Trigonal SrLaAu2P2 from first principles

This crystal was derived from SrLaPt2P2 (P-3m1) by replacing Pt by Au.

Method
r2SCAN: meta-GGA DFT (our DFT code), gave the structure
HSE06: hybrid DFT (our DFT code), relaxed for itself
PBEsol: plane-wave DFT (our DFT code), relaxed for itself

Computing times, on virtual CPUs of a shared AMD EPYC server
Method | k-points | One run
r2SCAN (our DFT code) | 11×11×5 | 49 s on 1 CPU
r2SCAN (VASP) | 11×11×5 | not given
PBEsol (our DFT code) | 11×11×5 | 30 s on 1 CPU
SCAN (GPAW) | 11×11×5 | not given
HSE06 (our DFT code) | 9×9×4 | 56 s on 6 CPUs
RPA@r2SCAN (VASP) | n/a | not given
One run is the wall time to compute the 6-atom cell from scratch, at fixed geometry with those k-points, plus any analysis of its bands, orbitals and charges, which differs between methods. The RPA's time for a cell covers about twenty starts of its program, on the primitive cell and several k-meshes, which count as one run.

The formation energy's elemental references include orthorhombic P. HSE06 tends to make a metal's bands too wide and its moments too large, so a GGA is often nearer to measurement. The density of states is a broadened average over interpolated bands, and can be 20% or more from the value at the Fermi level itself.

Structure
data_SrLaAu2P2
_symmetry_space_group_name_H-M 'P-3m1'
_symmetry_Int_Tables_number 164
_cell_length_a 4.295
_cell_length_b 4.295
_cell_length_c 8.58
_cell_angle_alpha 90
_cell_angle_beta 90
_cell_angle_gamma 120
loop_
_atom_site_label
_atom_site_fract_x
_atom_site_fract_y
_atom_site_fract_z
P1 0.6667 0.3333 0.2518
Sr1 0 0 0
La1 0 0 0.5
Au1 0.3333 0.6667 0.263

Properties
Property | Method and value
Formation energy (eV/atom) | r2SCAN gives −1.098, HSE06 gives −1.043, PBEsol gives −1.009
Volume per atom (Å³) | r2SCAN gives 22.85, HSE06 gives 22.75, PBEsol gives 22.13
Bulk modulus (GPa) | HSE06 gives 82, PBEsol gives 86
Density of states at E_F (states/eV per atom) | r2SCAN gives 0.34, HSE06 gives 0.29, PBEsol gives 0.37
Shear modulus (GPa) | HSE06 gives 46, PBEsol gives 45
Debye temperature from elasticity (K) | HSE06 gives 275, PBEsol gives 272

It has no band gap in r2SCAN. It has none in HSE06 either.

Stability
At 0 K, r2SCAN finds no imaginary vibration at the zone centre. The RPA's numerical error is about 5 meV per atom in a crystal with a clear gap and 15 in one without, or at times three times that, so it doesn't resolve smaller differences. In RPA@r2SCAN (VASP), at the r2SCAN geometry, this crystal's formation energy from the elements is −0.968 eV/atom.